Relaxed structures: BaSrHf2O6

Shear strain was applied to BaSrHf2O6 between [100] and [010]. The strain is the decrease of the right angle between them, in hundredths of a radian. Indices refer to the conventional cell of the ordered crystal (Imm2). Only the atoms relaxed in the strained cells.

BaSrHf2O6 (Imm2), relaxed in r2SCAN (VASP):
{"group": "Imm2", "cell": {"a": 5.838, "b": 8.226, "c": 5.847}, "sites": [["Ba", "2b", 0, 0.5, 0.4999], ["Hf", "4d", 0, 0.2498, 0.0005], ["O", "2a", 0, 0, 0.0577], ["O", "2b", 0, 0.5, 0.9623], ["O", "8e", 0.2437, 0.225, 0.7432], ["Sr", "2a", 0, 0, 0.5063]]}

BaSrHf2O6 (Imm2), +1.12% shear strain between [100] and [010], relaxed in r2SCAN (VASP):
{"group": "C2", "cell": {"a": 10.034, "b": 5.847, "c": 5.838, "beta": 124.93}, "sites": [["Ba", "2b", 0, 0.9998, 0.5], ["Hf", "4c", 0.2498, 0.0004, 0.2499], ["O", "2a", 0, 0.0572, 0], ["O", "2b", 0, 0.4627, 0.5], ["O", "4c", 0.2247, 0.7389, 0.4643], ["O", "4c", 0.2257, 0.7477, 0.9777], ["Sr", "2a", 0, 0.5061, 0]]}

BaSrHf2O6 (Imm2), +1.12% shear strain between [100] and [010], relaxed in PBEsol (VASP):
{"group": "C2", "cell": {"a": 9.986, "b": 5.826, "c": 5.813, "beta": 124.96}, "sites": [["Ba", "2b", 0, 0.9993, 0.5], ["Hf", "4c", 0.2497, 0.0006, 0.2498], ["O", "2a", 0, 0.066, 0], ["O", "2b", 0, 0.4554, 0.5], ["O", "4c", 0.2206, 0.7393, 0.4608], ["O", "4c", 0.2207, 0.7455, 0.9749], ["Sr", "2a", 0, 0.5084, 0]]}

BaSrHf2O6 (Imm2), +2.25% shear strain between [100] and [010], relaxed in r2SCAN (VASP):
{"group": "C2", "cell": {"a": 9.981, "b": 5.847, "c": 5.838, "beta": 124.5}, "sites": [["Ba", "2b", 0, 0.9997, 0.5], ["Hf", "4c", 0.2498, 0.0004, 0.2499], ["O", "2a", 0, 0.0569, 0], ["O", "2b", 0, 0.4628, 0.5], ["O", "4c", 0.2248, 0.7367, 0.4624], ["O", "4c", 0.2259, 0.7502, 0.9758], ["Sr", "2a", 0, 0.5059, 0]]}

BaSrHf2O6 (Imm2), +2.25% shear strain between [100] and [010], relaxed in PBEsol (VASP):
{"group": "C2", "cell": {"a": 9.932, "b": 5.826, "c": 5.813, "beta": 124.52}, "sites": [["Ba", "2b", 0, 0.9993, 0.5], ["Hf", "4c", 0.2497, 0.0005, 0.2499], ["O", "2a", 0, 0.0655, 0], ["O", "2b", 0, 0.4558, 0.5], ["O", "4c", 0.2207, 0.7354, 0.4572], ["O", "4c", 0.2213, 0.7498, 0.9715], ["Sr", "2a", 0, 0.5081, 0]]}

BaSrHf2O6 (Imm2), +3.38% shear strain between [100] and [010], relaxed in r2SCAN (VASP):
{"group": "C2", "cell": {"a": 9.927, "b": 5.847, "c": 5.839, "beta": 124.07}, "sites": [["Ba", "2b", 0, 0.9995, 0.5], ["Hf", "4c", 0.2498, 0.0003, 0.25], ["O", "2a", 0, 0.0563, 0], ["O", "2b", 0, 0.4632, 0.5], ["O", "4c", 0.2248, 0.7337, 0.4596], ["O", "4c", 0.2266, 0.7536, 0.9732], ["Sr", "2a", 0, 0.5056, 0]]}

BaSrHf2O6 (Imm2), +3.38% shear strain between [100] and [010], relaxed in PBEsol (VASP):
{"group": "C2", "cell": {"a": 9.879, "b": 5.826, "c": 5.814, "beta": 124.09}, "sites": [["Ba", "2b", 0, 0.9992, 0.5], ["Hf", "4c", 0.2497, 0.0005, 0.2499], ["O", "2a", 0, 0.0649, 0], ["O", "2b", 0, 0.4563, 0.5], ["O", "4c", 0.2211, 0.7328, 0.4553], ["O", "4c", 0.2217, 0.7527, 0.9694], ["Sr", "2a", 0, 0.5077, 0]]}
